Computed properties of ZrIr6Al5 (Cmmm)

The starting structure is a calculated one from the Alexandria database (agm006133871).

r2SCAN: meta-GGA DFT (VASP), gave the structure
PBEsol: plane-wave DFT (VASP), relaxed for itself
MACE-MPA-0: machine-learned potential, relaxed for itself

Computing times, on virtual CPUs of a shared Intel Xeon server
Method | k-points | One run
r2SCAN (VASP) | 9×9×5 | 3.1 min on 6 CPUs
PBEsol (VASP) | 9×9×5 | 3.3 min on 2 CPUs
OFR2 (VASP) | 9×9×5 | 1.9 min on 4 CPUs
SCAN+rVV10 (VASP) | 9×9×5 | 4.8 min on 4 CPUs
MACE-MPA-0 | n/a | under 1 s on 1 CPU
One run is the wall time to compute the 12-atom cell from scratch, at fixed geometry with those k-points, plus any analysis of its bands, orbitals and charges, which differs between methods.

The density of states is a broadened average over interpolated bands, and can be 20% or more from the value at the Fermi level itself.

The crystal is orthorhombic (Cmmm). Its primitive cell in extended XYZ format, in Å:
12
Lattice="2.0908 -6.2851 0 2.0908 6.2851 0 0 0 6.5246" pbc="T T T"
Al 0 0 3.262
Al 2.091 -2.155 0
Al 2.091 2.155 0
Al 2.091 -2.087 3.262
Al 2.091 2.087 3.262
Zr 0 0 0
Ir 2.091 0 1.736
Ir 2.091 0 4.789
Ir 2.091 -4.154 1.691
Ir 2.091 4.154 4.834
Ir 2.091 4.154 1.691
Ir 2.091 -4.154 4.834

At 0 K, MACE-MPA-0 finds no imaginary vibration at the zone centre.

Method | Formation energy (eV/atom) | Volume per atom (Å³) | Bulk modulus (GPa) | Density of states within 0.4 eV of E_F (states/eV per atom)
r2SCAN | −1.015 | 14.29 | n/a | 0.26
PBEsol | −0.905 | 14.18 | n/a | 0.27
MACE-MPA-0 | −0.907 | 14.47 | 249 | n/a

It has no band gap in r2SCAN.